Relaxed structures: WAl3

One point defect at a time was put into WAl3: Al vacancy (site 2 of 3); W-on-Al antisite (site 2 of 3); W vacancy. The perfect cell has 32 atoms. Its lattice was held, and the atoms relaxed.

WAl3 (Pmm2), relaxed in r2SCAN:
{"group": "Pmm2", "cell": {"a": 2.759, "b": 4.577, "c": 4.81}, "sites": [["Al", "1b", 0, 0.5, 0.6862], ["Al", "1c", 0.5, 0, 0.505], ["Al", "1d", 0.5, 0.5, 0.1832], ["W", "1a", 0, 0, 0.999]]}

WAl3 (Pmm2), relaxed in PBEsol:
{"group": "Pmm2", "cell": {"a": 2.757, "b": 4.579, "c": 4.803}, "sites": [["Al", "1b", 0, 0.5, 0.6862], ["Al", "1c", 0.5, 0, 0.5056], ["Al", "1d", 0.5, 0.5, 0.1822], ["W", "1a", 0, 0, 0.9994]]}

A neutral Al vacancy (site 2 of 3) in WAl3 (Pmm2), 32-atom cell, relaxed in r2SCAN:
{"group": "Imm2", "cell": {"a": 9.154, "b": 11.035, "c": 9.621}, "sites": [["Al", "2a", 0, 0, 0.2516], ["Al", "2a", 0, 0, 0.752], ["Al", "2b", 0, 0.5, 0.2527], ["Al", "4c", 0.2395, 0.5, 0.5956], ["Al", "4c", 0.2497, 0, 0.5904], ["Al", "4d", 0, 0.2494, 0.2529], ["Al", "4d", 0, 0.2586, 0.7526], ["Al", "8e", 0.242, 0.3792, 0.8429], ["Al", "8e", 0.2479, 0.1253, 0.8438], ["Al", "8e", 0.2481, 0.2506, 0.5906], ["W", "4d", 0, 0.1241, 0], ["W", "4d", 0, 0.1245, 0.4985], ["W", "4d", 0, 0.3742, 0.0042], ["W", "4d", 0, 0.3747, 0.4937]]}

A neutral Al vacancy (site 2 of 3) in WAl3 (Pmm2), 32-atom cell, relaxed in PBEsol:
{"group": "Imm2", "cell": {"a": 9.159, "b": 11.026, "c": 9.607}, "sites": [["Al", "2a", 0, 0, 0.2531], ["Al", "2b", 0, 0.5, 0.2518], ["Al", "2b", 0, 0.5, 0.7525], ["Al", "4c", 0.2385, 0, 0.5955], ["Al", "4c", 0.2496, 0.5, 0.5902], ["Al", "4d", 0, 0.2404, 0.7527], ["Al", "4d", 0, 0.2509, 0.2532], ["Al", "8e", 0.2413, 0.1205, 0.8426], ["Al", "8e", 0.2477, 0.3746, 0.8437], ["Al", "8e", 0.2481, 0.2496, 0.5901], ["W", "4d", 0, 0.1255, 0.4938], ["W", "4d", 0, 0.1257, 0.0047], ["W", "4d", 0, 0.3756, 0.4986], ["W", "4d", 0, 0.3758, 0.0003]]}

A neutral W-on-Al antisite (site 2 of 3) in WAl3 (Pmm2), 32-atom cell, relaxed in r2SCAN:
{"group": "Imm2", "cell": {"a": 9.154, "b": 11.035, "c": 9.621}, "sites": [["Al", "2a", 0, 0, 0.2562], ["Al", "2b", 0, 0.5, 0.2532], ["Al", "2b", 0, 0.5, 0.7525], ["Al", "4c", 0.2477, 0, 0.5886], ["Al", "4c", 0.2483, 0.5, 0.5921], ["Al", "4d", 0, 0.2498, 0.7525], ["Al", "4d", 0, 0.2518, 0.253], ["Al", "8e", 0.246, 0.1256, 0.8413], ["Al", "8e", 0.2493, 0.3741, 0.8421], ["Al", "8e", 0.2498, 0.2515, 0.5905], ["W", "2a", 0, 0, 0.7563], ["W", "4d", 0, 0.1232, 0.0052], ["W", "4d", 0, 0.1272, 0.4984], ["W", "4d", 0, 0.3732, 0.4975], ["W", "4d", 0, 0.3742, 0.0025]]}

A neutral W-on-Al antisite (site 2 of 3) in WAl3 (Pmm2), 32-atom cell, relaxed in PBEsol:
{"group": "Imm2", "cell": {"a": 9.159, "b": 11.026, "c": 9.607}, "sites": [["Al", "2a", 0, 0, 0.2565], ["Al", "2b", 0, 0.5, 0.2533], ["Al", "2b", 0, 0.5, 0.753], ["Al", "4c", 0.2472, 0, 0.5884], ["Al", "4c", 0.2481, 0.5, 0.5918], ["Al", "4d", 0, 0.2493, 0.7527], ["Al", "4d", 0, 0.2519, 0.2533], ["Al", "8e", 0.2455, 0.1253, 0.8412], ["Al", "8e", 0.2491, 0.3739, 0.8423], ["Al", "8e", 0.25, 0.2516, 0.59], ["W", "2a", 0, 0, 0.756], ["W", "4d", 0, 0.1232, 0.0054], ["W", "4d", 0, 0.1272, 0.4986], ["W", "4d", 0, 0.3731, 0.4976], ["W", "4d", 0, 0.374, 0.0027]]}

A neutral W vacancy in WAl3 (Pmm2), 32-atom cell, relaxed in r2SCAN:
{"group": "Imm2", "cell": {"a": 9.154, "b": 11.035, "c": 9.621}, "sites": [["Al", "4c", 0.247, 0, 0.3389], ["Al", "4c", 0.247, 0, 0.8468], ["Al", "4d", 0, 0.1266, 0.7526], ["Al", "4d", 0, 0.1308, 0.2496], ["Al", "4d", 0, 0.3747, 0.7524], ["Al", "4d", 0, 0.3756, 0.2535], ["Al", "8e", 0.2468, 0.2461, 0.8455], ["Al", "8e", 0.2487, 0.1287, 0.092], ["Al", "8e", 0.2498, 0.124, 0.5896], ["W", "2a", 0, 0, 0.4972], ["W", "2b", 0, 0.5, 0.5005], ["W", "2b", 0, 0.5, 0.9993], ["W", "4d", 0, 0.2484, 0.5003], ["W", "4d", 0, 0.2519, 0.0002]]}

A neutral W vacancy in WAl3 (Pmm2), 32-atom cell, relaxed in PBEsol:
{"group": "Imm2", "cell": {"a": 9.159, "b": 11.026, "c": 9.607}, "sites": [["Al", "4c", 0.247, 0, 0.8469], ["Al", "4c", 0.2471, 0, 0.3392], ["Al", "4d", 0, 0.1262, 0.7532], ["Al", "4d", 0, 0.1303, 0.2494], ["Al", "4d", 0, 0.3746, 0.7526], ["Al", "4d", 0, 0.3755, 0.2539], ["Al", "8e", 0.2469, 0.2461, 0.8454], ["Al", "8e", 0.2487, 0.1285, 0.0916], ["Al", "8e", 0.2497, 0.1241, 0.5891], ["W", "2a", 0, 0, 0.4973], ["W", "2b", 0, 0.5, 0.5008], ["W", "2b", 0, 0.5, 0.9997], ["W", "4d", 0, 0.2484, 0.5003], ["W", "4d", 0, 0.2522, 0.0002]]}
